Relaxed structures: TaCo2Ga

Films of TaCo2Ga with (110) faces were cut to different thicknesses. Each has the bulk's composition, and bare surfaces. The in-plane lattice was held at the bulk's, and all atoms relaxed.

The (110) surface of TaCo2Ga (Fm-3m), 4.2 Å film, spin-polarized, relaxed in PBEsol:
8
Lattice="4.1572 0 0 0 5.8792 0 0 0 15.0784" pbc="T T F"
Ga 2.079 0 6.367
Co 0 1.385 6.635
Ta 2.079 2.94 6.553
Co 0 4.494 6.635
Co 2.079 1.554 8.444
Co 2.079 4.325 8.444
Ta 0 0 8.525
Ga 0 2.94 8.711

The (110) surface of TaCo2Ga (Fm-3m), 6.2 Å film, spin-polarized, relaxed in PBEsol:
12
Lattice="4.1572 0 0 0 5.8792 0 0 0 17.1567" pbc="T T F"
Ga 2.079 0 6.378
Ta 2.079 2.94 6.527
Co 0 1.45 6.641
Co 0 4.429 6.641
Ta 0 0 8.578
Co 2.079 1.541 8.578
Ga 0 2.94 8.578
Co 2.079 4.338 8.578
Co 0 1.45 10.516
Co 0 4.429 10.516
Ta 2.079 2.94 10.63
Ga 2.079 0 10.778

The (110) surface of TaCo2Ga (Fm-3m), 8.3 Å film, spin-polarized, relaxed in PBEsol:
16
Lattice="4.1572 0 0 0 5.8792 0 0 0 19.2351" pbc="T T F"
Ga 2.079 0 6.38
Ta 2.079 2.94 6.535
Co 0 1.462 6.663
Co 0 4.417 6.663
Ta 0 0 8.561
Co 2.079 1.505 8.559
Ga 0 2.94 8.61
Co 2.079 4.374 8.559
Ga 2.079 0 10.625
Co 0 1.435 10.676
Ta 2.079 2.94 10.674
Co 0 4.444 10.676
Co 2.079 1.478 12.572
Co 2.079 4.402 12.572
Ta 0 0 12.7
Ga 0 2.94 12.855
